Relaxed structures: K2CaBr4

The outermost plane of Br on both faces of a (100) film of K2CaBr4 was replaced by Cl or I. The film has 14 atoms in its cell. They relaxed, at the in-plane lattice that an earlier step gave it.

A (100) film of K2CaBr4, about 12 Å thick (on the ordered crystal's own axes), relaxed in PBEsol (our DFT code):
14
Lattice="8.8882 0 0 0 4.2335 0 0 0 22.9641" pbc="T T F"
Br 3.007 0 6.469
K 8.807 0 7.176
Br 6.518 2.117 7.895
Ca 3.694 2.117 8.283
Br 1.007 2.117 9.432
Br 4.152 0 10.221
K 7.451 0 10.587
K 2.851 2.117 12.377
Br 6.15 2.117 12.743
Br 0.406 0 13.532
Ca 6.608 0 14.681
Br 3.784 0 15.069
K 1.495 2.117 15.788
Br 7.295 2.117 16.495

A (100) film of K2CaBr4, about 12 Å thick (on the ordered crystal's own axes), relaxed in r2SCAN (VASP):
14
Lattice="8.8882 0 0 0 4.2335 0 0 0 22.9641" pbc="T T F"
Br 2.98 0 6.378
K 8.762 0 7.071
Br 6.474 2.117 7.782
Ca 3.654 2.117 8.233
Br 0.96 2.117 9.404
Br 4.133 0 10.202
K 7.447 0 10.555
K 2.854 2.117 12.409
Br 6.169 2.117 12.762
Br 0.453 0 13.56
Ca 6.648 0 14.731
Br 3.828 0 15.182
K 1.539 2.117 15.893
Br 7.321 2.117 16.586

A (100) film of K2CaBr4, about 12 Å thick (on the ordered crystal's own axes), with Cl for the outermost Br, relaxed in PBEsol (our DFT code):
14
Lattice="8.8882 0 0 0 4.2335 0 0 0 23.0443" pbc="T T F"
Cl 2.943 0 6.735
K 8.834 0 7.244
Br 6.497 2.117 7.872
Ca 3.667 2.117 8.3
Br 0.985 2.117 9.49
Br 4.152 0 10.255
K 7.43 0 10.63
K 2.872 2.117 12.415
Br 6.15 2.117 12.789
Br 0.428 0 13.554
Ca 6.635 0 14.744
Br 3.805 0 15.172
K 1.468 2.117 15.8
Cl 7.359 2.117 16.309

A (100) film of K2CaBr4, about 12 Å thick (on the ordered crystal's own axes), with Cl for the outermost Br, relaxed in r2SCAN (VASP):
14
Lattice="8.8882 0 0 0 4.2335 0 0 0 23.0443" pbc="T T F"
Cl 2.907 0 6.649
K 8.782 0 7.142
Br 6.446 2.117 7.751
Ca 3.624 2.117 8.254
Br 0.934 2.117 9.465
Br 4.133 0 10.237
K 7.43 0 10.603
K 2.872 2.117 12.441
Br 6.168 2.117 12.807
Br 0.48 0 13.579
Ca 6.678 0 14.79
Br 3.856 0 15.294
K 1.52 2.117 15.902
Cl 7.395 2.117 16.395

A (100) film of K2CaBr4, about 12 Å thick (on the ordered crystal's own axes), with I for the outermost Br, relaxed in PBEsol (our DFT code):
14
Lattice="8.8882 0 0 0 4.2335 0 0 0 23.0443" pbc="T T F"
I 3.1 0 6.194
K 8.772 0 7.179
Br 6.54 2.117 8.007
Ca 3.721 2.117 8.348
Br 1.03 2.117 9.447
Br 4.151 0 10.269
K 7.476 0 10.625
K 2.826 2.117 12.419
Br 6.15 2.117 12.775
Br 0.383 0 13.597
Ca 6.58 0 14.696
Br 3.761 0 15.037
K 1.53 2.117 15.865
I 7.201 2.117 16.851

A (100) film of K2CaBr4, about 12 Å thick (on the ordered crystal's own axes), with I for the outermost Br, relaxed in r2SCAN (VASP):
14
Lattice="8.8882 0 0 0 4.2335 0 0 0 23.0443" pbc="T T F"
I 3.068 0 6.093
K 8.718 0 7.076
Br 6.492 2.117 7.915
Ca 3.67 2.117 8.296
Br 0.977 2.117 9.419
Br 4.124 0 10.251
K 7.465 0 10.589
K 2.837 2.117 12.455
Br 6.178 2.117 12.793
Br 0.436 0 13.625
Ca 6.631 0 14.748
Br 3.81 0 15.13
K 1.584 2.117 15.968
I 7.234 2.117 16.952
